Computed properties of SrAl2GaGe (Imm2)

SrAl2GaGe was derived from SrZn2GaGe (Imm2) by replacing Zn by Al.

Method
r2SCAN: meta-GGA DFT (our DFT code), gave the structure
PBEsol: plane-wave DFT (our DFT code), relaxed for itself

Computing times, on virtual CPUs of a shared Intel Xeon server
Method | k-points | One run
r2SCAN (our DFT code) | 10×10×10 | 3.5 min on 1 CPU
PBEsol (our DFT code) | 10×10×10 | 2.1 min on 1 CPU
r2SCAN-L (VASP) | 10×10×10 | not given
r2SCAN+rVV10 (VASP) | 10×10×10 | not given
HSE06 (our DFT code) | 8×8×8 | 2.8 min on 6 CPUs
HISS (our DFT code) | 8×8×8 | 2.5 min on 6 CPUs
One run is the wall time to compute the 5-atom cell from scratch, at fixed geometry with those k-points, plus any analysis of its bands, orbitals and charges, which differs between methods.

The plasma energy is the unscreened one, from the bands' slopes on the Fermi surface, which was sampled on a fine grid of its own, and not on the k-mesh. It is not the plasmon's energy, which is shifted by transitions between bands. Among metals that have been measured, Drude fits to optical data mostly come within 10% of such values for simple and noble metals. They are up to about 40% lower for transition metals and their compounds, and lower still for strongly correlated ones. The mean over directions is a root mean square. The resistivity is only the part that phonons cause in a perfect, ordered crystal, by the Boltzmann equation with harmonic phonons and no thermal expansion. In tests, half of 74 compounds measured 1.1 to 2 times r2SCAN's value, or 1.2 to 2.1 times PBEsol's, in part from their defects. A quarter measured more, carbides often several times as much, and a few about a third less than was computed. The mean over directions is the inverse of the mean conductivity, and is near a polycrystal's value.

Structure
The crystal is orthorhombic (Imm2). Its primitive cell in JSON:
{"lattice_angstrom": [[-4.7652, 0.0, 0.0], [0.0, 4.368, 0.0], [2.3826, -2.184, -5.2568]], "species": ["Al", "Al", "Ga", "Ge", "Sr"], "fractional": [[0.6246, 0.6246, 0.2493], [0.2461, 0.7461, 0.4922], [0.755, 0.255, 0.5099], [0.3815, 0.3815, 0.763], [0.9939, 0.9939, 0.9878]]}

Properties
Property | r2SCAN | PBEsol
Formation energy (eV/atom) | −0.335 | −0.315
Volume per atom (Å³) | 21.88 | 21.47
Resistivity from phonons at 300 K (mean over directions), in μΩ cm | 24.0 | 24.8
Drude plasma energy (mean over directions), in eV | 4.87 | 4.92

It has no band gap in r2SCAN. It has none in HSE06 or HISS either.

Stability
At 0 K, r2SCAN finds no imaginary vibration in a supercell of 135 atoms.